Relaxed structures: CuO

One point defect at a time was put into CuO: O vacancy; Cu vacancy; O interstitial. The perfect cell has 32 atoms. Its lattice was held, and the atoms relaxed.

A neutral O vacancy in CuO (P42/mmc), 32-atom cell, relaxed in PBEsol (GPAW):
{"group": "I-42m", "cell": {"a": 8.217, "c": 10.25}, "sites": [["Cu", "8i", 0.1166, 0.1166, 0.3872], ["Cu", "8i", 0.1257, 0.1257, 0.8721], ["Cu", "16j", 0.1215, 0.3708, 0.6247], ["O", "2a", 0, 0, 0], ["O", "4c", 0, 0.5, 0], ["O", "4d", 0, 0.5, 0.25], ["O", "4e", 0, 0, 0.2589], ["O", "8i", 0.2462, 0.2462, 0.747], ["O", "8i", 0.2484, 0.2484, 0.4985]]}

A neutral Cu vacancy in CuO (P42/mmc), 32-atom cell, relaxed in PBEsol (GPAW):
{"group": "Fmmm", "cell": {"a": 10.25, "b": 11.621, "c": 11.621}, "sites": [["Cu", "4a", 0, 0, 0], ["Cu", "8c", 0, 0.25, 0.25], ["Cu", "8h", 0, 0.2483, 0.5], ["Cu", "8i", 0, 0, 0.2527], ["Cu", "32p", 0.2497, 0.1244, 0.1279], ["O", "16n", 0.123, 0, 0.1232], ["O", "16n", 0.1335, 0, 0.3617], ["O", "32p", 0.1254, 0.2494, 0.3753]]}

A neutral O interstitial in CuO (P42/mmc), 32-atom cell, relaxed in PBEsol (GPAW):
{"group": "I222", "cell": {"a": 8.217, "b": 8.217, "c": 10.25}, "sites": [["Cu", "8k", 0.1204, 0.1217, 0.3722], ["Cu", "8k", 0.1254, 0.3766, 0.6215], ["Cu", "8k", 0.1257, 0.3772, 0.1216], ["Cu", "8k", 0.1287, 0.1472, 0.8592], ["O", "2b", 0, 0.5, 0.5], ["O", "2c", 0, 0, 0.5], ["O", "2d", 0, 0.5, 0], ["O", "4g", 0, 0.0853, 0], ["O", "4i", 0, 0, 0.248], ["O", "4j", 0, 0.5, 0.2499], ["O", "8k", 0.2368, 0.2378, 0.2399], ["O", "8k", 0.2405, 0.2413, 0.4953]]}
